Relaxed structures: HfGe2

In HfGe2, one Hf atom in 10 was replaced by Zr or Ta. All runs used one cell of 30 atoms, in which the atoms and the lattice relaxed.

HfGe2 (C2/c), relaxed in HISS:
{"group": "C2/c", "cell": {"a": 3.777, "b": 14.981, "c": 3.728, "beta": 90.08}, "sites": [["Ge", "4e", 0, 0.2503, 0.75], ["Ge", "4e", 0, 0.4408, 0.25], ["Hf", "4e", 0, 0.1066, 0.25]]}

Zr substituting for Hf in HfGe2 (C2/c), 1 in 10, relaxed in r2SCAN:
30
Lattice="-3.7844 0 -7.4968 7.5802 0 -3.7542 1.8922 -7.5314 3.7484" pbc="T T T"
Hf 3.796 -1.603 -8.437
Hf 1.897 -5.924 -6.565
Hf 5.689 -5.924 -6.563
Ge 0.003 -3.769 -6.562
Ge 3.793 -3.767 -6.564
Ge -1.889 -0.893 -6.562
Ge 1.893 -0.895 -6.563
Ge 5.693 -0.895 -6.565
Ge 0.003 -6.636 -4.687
Ge 3.786 -6.647 -4.697
Ge -1.892 -3.761 -4.684
Ge 1.898 -3.761 -4.69
Ge 5.687 -3.756 -4.694
Hf 0.003 -1.608 -4.687
Hf 3.79 -1.603 -4.691
Hf 1.899 -5.924 -2.816
Zr 5.685 -5.93 -2.816
Ge 0.003 -3.769 -2.812
Ge 3.786 -3.762 -2.815
Ge 7.584 -3.762 -2.816
Ge 1.895 -0.893 -2.812
Ge 5.685 -0.899 -2.816
Ge 0.009 -6.646 -0.943
Ge 3.782 -6.646 -0.934
Ge 7.584 -6.647 -0.935
Ge 1.895 -3.762 -0.939
Ge 5.684 -3.756 -0.937
Hf 0.003 -1.604 -0.937
Hf 3.787 -1.604 -0.941
Hf 1.891 -5.924 0.939

Zr substituting for Hf in HfGe2 (C2/c), 1 in 10, relaxed in PBEsol:
30
Lattice="-3.7759 0 -7.4931 7.5571 0 -3.7492 1.888 -7.3908 3.7466" pbc="T T T"
Hf 3.782 -1.549 -8.431
Hf 1.889 -5.839 -6.56
Hf 5.67 -5.839 -6.557
Ge 0 -3.697 -6.558
Ge 3.78 -3.696 -6.558
Ge -1.886 -0.902 -6.558
Ge 1.887 -0.903 -6.558
Ge 5.673 -0.903 -6.559
Ge 0.001 -6.487 -4.684
Ge 3.775 -6.496 -4.691
Ge -1.888 -3.693 -4.682
Ge 1.891 -3.693 -4.686
Ge 5.669 -3.689 -4.688
Hf 0.001 -1.553 -4.684
Hf 3.778 -1.549 -4.686
Hf 1.892 -5.839 -2.813
Zr 5.668 -5.842 -2.812
Ge 0.002 -3.697 -2.81
Ge 3.776 -3.692 -2.812
Ge 7.56 -3.692 -2.812
Ge 1.888 -0.902 -2.81
Ge 5.668 -0.907 -2.812
Ge 0.007 -6.495 -0.941
Ge 3.772 -6.495 -0.933
Ge 7.561 -6.496 -0.933
Ge 1.889 -3.693 -0.937
Ge 5.667 -3.689 -0.936
Hf 0.003 -1.55 -0.936
Hf 3.776 -1.55 -0.938
Hf 1.886 -5.839 0.938

Zr substituting for Hf in HfGe2 (C2/c), 1 in 10, relaxed in HSE06:
30
Lattice="-3.7928 0 -7.5028 7.5977 0 -3.7575 1.8964 -7.4994 3.7514" pbc="T T T"
Hf 3.804 -1.59 -8.445
Hf 1.902 -5.906 -6.569
Hf 5.701 -5.906 -6.57
Ge 0.003 -3.754 -6.568
Ge 3.802 -3.752 -6.57
Ge -1.893 -0.899 -6.566
Ge 1.9 -0.9 -6.569
Ge 5.704 -0.9 -6.571
Ge 0.003 -6.598 -4.691
Ge 3.798 -6.605 -4.697
Ge -1.896 -3.745 -4.688
Ge 1.902 -3.745 -4.693
Ge 5.7 -3.743 -4.697
Hf 0.003 -1.594 -4.691
Hf 3.8 -1.59 -4.694
Hf 1.903 -5.907 -2.817
Zr 5.698 -5.91 -2.818
Ge 0.003 -3.754 -2.814
Ge 3.797 -3.749 -2.817
Ge 7.599 -3.749 -2.819
Ge 1.899 -0.899 -2.815
Ge 5.698 -0.904 -2.818
Ge 0.005 -6.604 -0.941
Ge 3.794 -6.604 -0.937
Ge 7.598 -6.605 -0.939
Ge 1.899 -3.746 -0.939
Ge 5.697 -3.743 -0.94
Hf 0.003 -1.591 -0.938
Hf 3.796 -1.591 -0.941
Hf 1.896 -5.907 0.938

Ta substituting for Hf in HfGe2 (C2/c), 1 in 10, relaxed in r2SCAN:
30
Lattice="-3.7782 0 -7.4887 7.5711 0 -3.7517 1.8891 -7.4814 3.7443" pbc="T T T"
Hf 3.788 -1.593 -8.427
Hf 5.67 -5.902 -6.57
Ge 0.007 -3.751 -6.558
Ge 3.789 -3.753 -6.558
Ge -1.896 -0.891 -6.551
Ge 1.908 -0.894 -6.554
Ge 5.671 -0.894 -6.563
Hf 1.909 -5.902 -6.547
Ge 0.004 -6.598 -4.682
Ge 3.815 -6.571 -4.656
Ge 5.68 -3.752 -4.678
Ge -1.889 -3.745 -4.679
Ge 1.896 -3.745 -4.685
Hf 0.004 -1.582 -4.682
Hf 3.791 -1.593 -4.689
Hf 1.89 -5.899 -2.799
Ta 5.678 -5.838 -2.814
Ge 0 -3.751 -2.806
Ge 3.793 -3.753 -2.809
Ge 7.564 -3.753 -2.819
Ge 1.903 -0.891 -2.814
Ge 5.678 -0.875 -2.814
Ge 3.816 -6.577 -0.959
Ge 7.542 -6.571 -0.972
Ge -0.03 -6.577 -0.917
Ge 5.676 -3.752 -0.95
Ge 1.893 -3.741 -0.938
Hf -0.004 -1.59 -0.938
Hf 3.789 -1.59 -0.938
Hf 1.896 -5.899 0.923

Ta substituting for Hf in HfGe2 (C2/c), 1 in 10, relaxed in PBEsol:
30
Lattice="-3.7693 0 -7.4857 7.5547 0 -3.751 1.8846 -7.3425 3.7429" pbc="T T T"
Hf 3.78 -1.535 -8.426
Hf 5.658 -5.815 -6.566
Ge 0.007 -3.678 -6.555
Ge 3.781 -3.68 -6.556
Ge -1.89 -0.901 -6.55
Ge 1.903 -0.905 -6.552
Ge 5.66 -0.905 -6.561
Hf 1.905 -5.815 -6.546
Ge 0.004 -6.448 -4.681
Ge 3.803 -6.426 -4.657
Ge -1.885 -3.674 -4.678
Ge 1.893 -3.674 -4.684
Ge 5.668 -3.682 -4.678
Hf 0.004 -1.525 -4.681
Hf 3.783 -1.535 -4.686
Hf 1.885 -5.812 -2.799
Ta 5.666 -5.766 -2.813
Ge 0.001 -3.678 -2.806
Ge 3.786 -3.684 -2.808
Ge 7.546 -3.684 -2.819
Ge 1.898 -0.901 -2.811
Ge 5.666 -0.885 -2.813
Ge 3.805 -6.433 -0.956
Ge 7.529 -6.426 -0.969
Ge -0.028 -6.433 -0.92
Ge 1.889 -3.671 -0.938
Ge 5.665 -3.682 -0.949
Hf -0.005 -1.534 -0.937
Hf 3.783 -1.534 -0.938
Hf 1.893 -5.812 0.923

Ta substituting for Hf in HfGe2 (C2/c), 1 in 10, relaxed in HSE06:
30
Lattice="-3.7866 0 -7.4991 7.5895 0 -3.7578 1.8933 -7.4498 3.7496" pbc="T T T"
Hf 3.797 -1.578 -8.44
Hf 1.915 -5.884 -6.554
Hf 5.682 -5.884 -6.582
Ge 0.008 -3.735 -6.567
Ge 3.799 -3.736 -6.568
Ge -1.901 -0.899 -6.56
Ge 1.914 -0.9 -6.562
Ge 5.684 -0.9 -6.573
Ge 0.004 -6.56 -4.689
Ge 3.826 -6.53 -4.662
Ge -1.894 -3.729 -4.687
Ge 1.902 -3.729 -4.691
Ge 5.694 -3.738 -4.685
Hf 0.004 -1.567 -4.689
Hf 3.801 -1.578 -4.696
Hf 1.895 -5.882 -2.803
Ta 5.692 -5.823 -2.818
Ge 0 -3.735 -2.811
Ge 3.804 -3.739 -2.812
Ge 7.581 -3.739 -2.825
Ge 1.909 -0.899 -2.818
Ge 5.692 -0.883 -2.818
Ge 3.827 -6.537 -0.96
Ge 7.558 -6.53 -0.974
Ge 5.69 -3.738 -0.952
Ge -0.033 -6.537 -0.919
Ge 1.897 -3.726 -0.939
Hf -0.005 -1.575 -0.94
Hf 3.8 -1.575 -0.939
Hf 1.9 -5.882 0.924

Ta substituting for Hf in HfGe2 (C2/c), 1 in 10, relaxed in HISS:
30
Lattice="-3.7656 0 -7.4497 7.5461 0 -3.7322 1.8828 -7.4501 3.7248" pbc="T T T"
Hf 3.775 -1.589 -8.384
Hf 1.904 -5.876 -6.51
Hf 5.65 -5.876 -6.539
Ge 0.008 -3.736 -6.524
Ge 3.777 -3.738 -6.524
Ge -1.891 -0.887 -6.517
Ge 1.904 -0.887 -6.519
Ge 5.65 -0.887 -6.529
Ge 0.004 -6.573 -4.658
Ge -1.883 -3.729 -4.656
Ge 1.89 -3.729 -4.66
Ge 5.661 -3.738 -4.653
Hf 0.004 -1.576 -4.658
Hf 3.779 -1.589 -4.664
Ge 3.805 -6.541 -4.631
Hf 1.883 -5.875 -2.784
Ta 5.66 -5.812 -2.799
Ge -0.001 -3.736 -2.792
Ge 3.781 -3.739 -2.793
Ge 7.538 -3.739 -2.805
Ge 1.898 -0.887 -2.799
Ge 5.66 -0.87 -2.799
Ge 3.806 -6.548 -0.954
Ge 7.515 -6.541 -0.968
Ge -0.033 -6.548 -0.912
Ge 1.887 -3.726 -0.933
Ge 5.658 -3.738 -0.945
Hf -0.005 -1.584 -0.934
Hf 3.778 -1.584 -0.932
Hf 1.89 -5.875 0.917
